Monoclinic ZnGa6SiN8 from first principles

This crystal was built from ZnIn6SiN8 (Pm; itself made from In3GaN4 by substitution) by replacing In by Ga.

Method
PBEsol: plane-wave DFT (VASP), gave the structure
HSE06: hybrid DFT (VASP), at the PBEsol geometry
MACE-MPA-0+D3(BJ): machine-learned potential, relaxed for itself

Computing times, on virtual CPUs of a shared server
Method | k-points | One run
PBEsol (VASP) | 4×7×2 | 4.4 min on 1 CPU
r2SCAN (VASP) | 4×7×2 | 4.8 min on 4 CPUs
HSE06 (VASP) | 2×4×1 | 9.2 min on 2 CPUs
MACE-MPA-0+D3(BJ) | n/a | under 1 s on 1 CPU
One run is the wall time to compute the 16-atom cell from scratch, at fixed geometry with those k-points, plus any analysis of its bands, orbitals and charges, which differs between methods.

Structure
The crystal is monoclinic (Pm). Its primitive cell in POSCAR format:
ZnGa6SiN8
1.0
5.5046 0 -0.0123
0 3.1399 0
-0.022 0 10.2822
N Si Zn Ga
8 1 1 6
Direct
0.003 0 0.0762
0.9967 0 0.5609
0.3029 0 0.3105
0.33 0 0.8097
0.5006 0.5 0.0548
0.5018 0.5 0.5582
0.8625 0.5 0.3023
0.8349 0.5 0.8151
0.0112 0 0.2501
0.4941 0.5 0.2471
0.9991 0 0.7494
0.3368 0 0.9999
0.3283 0 0.4962
0.5008 0.5 0.7496
0.8307 0.5 0.0048
0.8333 0.5 0.4967

Properties
Property | Method and value
Band gap (eV) | PBEsol gives 1.64, HSE06 gives 3.08
Formation energy (eV/atom) | PBEsol gives −0.658, MACE-MPA-0+D3(BJ) gives −0.671
Volume per atom (Å³) | PBEsol gives 11.11, MACE-MPA-0+D3(BJ) gives 11.17
Bulk modulus (GPa) | MACE-MPA-0+D3(BJ) gives 168
Harmonic-mean electron mass (m_e) | PBEsol gives 0.203

In PBEsol the gap is direct; the valence edge is mainly N p; the conduction edge is mainly N s and Ga s. The tight-binding model GFN1-xTB disagrees on the volume per atom, giving 12.73 Å³.

Stability
At 0 K, MACE-MPA-0+D3(BJ) finds no imaginary vibration in a supercell of 32 atoms.